Magnetic moments of K3MnNiO4 (Cmcm)

The starting structure is that of K3Ni2O4 (Cmcm), with the Ni on one of its sites replaced by Mn.

Method
VASP relaxed the atoms and the lattice in PBE+U, with PBE PAW potentials (O, K_sv, Mn_pv, Ni_pv), a 520 eV cutoff, Gaussian smearing of 0.05 eV, U = 3.9 eV on Mn d, U = 6.2 eV on Ni d and 5×5×2 k-points along the computed cell's own vectors. r2SCAN was run once at that geometry, with no U, from the same starting spins. The spins are collinear and spin–orbit coupling is left out, so no moment has an orbital part. An atom's moment is the part within a sphere round it, so the atoms' moments needn't add up to the cell's. In a test, such moments on V to Ni lay typically 0.2 to 0.4 μB from measured ordered moments. In a test, a search of spin orders like the one below ended with antiparallel spins for three in four known antiferromagnets, and with parallel ones for seven in eight ferromagnets.

Computing times, on virtual CPUs of a shared server
Method | k-points | Work | Runs | Total CPU time
PBE+U (VASP) | 5×5×2 | 1 cell of 18 atoms, relaxed | 14 | 9.9 h
r2SCAN (VASP) | 5×5×2 | 1 cell of 18 atoms, fixed geometry | 1 | 54 min
A total includes any relaxation, mostly from another method's geometry, and further runs for band edges, spin states, other properties or references, whose cells and meshes can differ.

The PBE+U formation energy is against the pure elements, each relaxed by the same method but with no U on Mn or Ni. It includes the fitted corrections of Wang et al. (2021) that the Materials Project uses: −0.687 eV for each O, −1.668 eV for each Mn and −2.541 eV for each Ni. In a test on known compounds, such values lay typically 0.05 eV per atom from measured enthalpies, and over 0.18 in one case of ten. It doesn't show whether the crystal is stable against other compounds.

Results
Property | Method and value
Net spin moment of the 18-atom cell | PBE+U gives 8.00 μB, r2SCAN gives 8.00 μB
Formation energy | PBE+U gives −1.586 eV/atom
Volume | PBE+U gives 17.50 Å³ per atom

In PBE+U the state given has parallel spins, and a gap at the computed k-points. Its spins started with sizes of 5 μB on Mn and 1 μB on Ni. The crystal was first relaxed from a start with parallel spins, and one other pattern of signs was then tried at that geometry. The first state is the one given. The other had antiparallel spins that cancel, and lay 51 meV per atom of Mn above it. An order that wasn't tried may lie lower. The same was done from high starting moments on Ni, which ended 18 meV per atom higher, with up to 1.7 μB on Ni. The relaxation kept the symmetry of the atoms and their starting spins. Any distortions of under 0.02 Å were then averaged out.

Structure
The crystal is orthorhombic (Cmcm). Its 18-atom cell in POSCAR format:
K3MnNiO4
1.0
3.1179 -4.5976 0
3.1179 4.5976 0
0 0 10.9879
O K Mn Ni
8 6 2 2
Direct
0.3553 0.234 0.6198
0.3553 0.234 0.8802
0.766 0.6447 0.6198
0.234 0.3553 0.1198
0.6447 0.766 0.3802
0.766 0.6447 0.8802
0.234 0.3553 0.3802
0.6447 0.766 0.1198
0.8119 0.1881 0.25
0.1881 0.8119 0.75
0.8482 0.1518 0.5623
0.1518 0.8482 0.0623
0.1518 0.8482 0.4377
0.8482 0.1518 0.9377
0.5558 0.4442 0.75
0.4442 0.5558 0.25
0.5 0.5 0.5
0.5 0.5 0

Spin moments in μB, in the same order of atoms:
PBE+U: −0.01 −0.01 −0.01 −0.01 −0.01 −0.01 −0.01 −0.01 0.00 0.00 0.00 0.00 0.00 0.00 3.79 3.79 0.02 0.02
r2SCAN: 0.02 0.02 0.02 0.02 0.02 0.02 0.02 0.02 0.00 0.00 0.00 0.00 0.00 0.00 3.59 3.59 0.06 0.06